Relaxed structures: Cu2GaAlO4

In Cu2GaAlO4, every Ga atom was replaced by Sc or In. Each began in the structure of Cu2GaAlO4, and the atoms and the lattice relaxed within its symmetry.

Cu2InAlO4 (P-3m1), held on the lattice of Cu2GaAlO4, relaxed in PBEsol (VASP):
{"group": "P-3m1", "cell": {"a": 2.912, "c": 11.368}, "sites": [["Al", "1a", 0, 0, 0], ["Cu", "2d", "1/3", "2/3", 0.2366], ["In", "1b", 0, 0, 0.5], ["O", "2d", "1/3", "2/3", 0.079], ["O", "2d", "1/3", "2/3", 0.3931]]}
